Crystal record: PbSn4MgSe6 (P2/m)

This crystal was derived from PbSn4ZnSe6 (P2/m; itself made from PbSn2Se3 by substitution) by replacing Zn by Mg.

How was it computed?
VASP relaxed the cell in r2SCAN, with PBE PAW potentials (Mg, Se, Sn_d, Pb_d), a 450 eV cutoff, Gaussian smearing of 0.1 eV. A copy was also relaxed with PBEsol (VASP), the machine-learned potential PET-OMat-S and MS-PBEl (VASP).

Computing times, on virtual CPUs of a shared Intel Xeon server
Method | k-points | One run
r2SCAN (VASP) | 4×8×3 | 4 min on 8 CPUs
PBEsol (VASP) | 4×8×3 | 3.7 min on 2 CPUs
LAK (VASP) | 4×8×3 | 13 min on 2 CPUs
MS-PBEl (VASP) | 4×8×3 | 2.9 min on 12 CPUs
HSE06 (VASP) | 4×8×4 | 36 min on 16 CPUs
PET-OMat-S | n/a | under 1 s on 1 CPU
One run is the wall time to compute the 12-atom cell from scratch, at fixed geometry with those k-points, plus any analysis of its bands, orbitals and charges, which differs between methods. HSE06 (VASP) takes its exact exchange from every second k-point along each axis.

MS-PBEl is a meta-GGA “made simple”, meant for molecules on metals.

What does the calculation predict?
Property | Method and value
Formation energy (eV/atom) | r2SCAN gives −0.594, PBEsol gives −0.566, PET-OMat-S gives −0.564, MS-PBEl gives −0.494
Volume per atom (Å³) | r2SCAN gives 26.75, PBEsol gives 25.88, PET-OMat-S gives 27.19, MS-PBEl gives 26.90
Bulk modulus (GPa) | PET-OMat-S gives 48

It has no band gap in r2SCAN. It has none in HSE06 either.

What is known of its stability?
At 0 K, PET-OMat-S finds a vibration that is very soft or unstable.

Where are the atoms?
{"space_group": "P2/m (No. 10)", "abc_angstrom": [7.374, 4.224, 10.305], "angles": [90, 90.41, 90], "sites": [["Mg", "1e", 0.5, 0.5, 0], ["Se", "2m", 0.3515, 0, 0.1549], ["Se", "2n", 0.8078, 0.5, 0.1594], ["Se", "1c", 0, 0, 0.5], ["Se", "1h", 0.5, 0.5, 0.5], ["Sn", "2m", 0.6637, 0, 0.3269], ["Sn", "2n", 0.173, 0.5, 0.3343], ["Pb", "1a", 0, 0, 0]]}

Mg has 6 Se at 2.79 to 2.87 Å; Sn has 6 Se at 2.90 to 3.23 Å; Pb has 6 Se at 3.03 Å.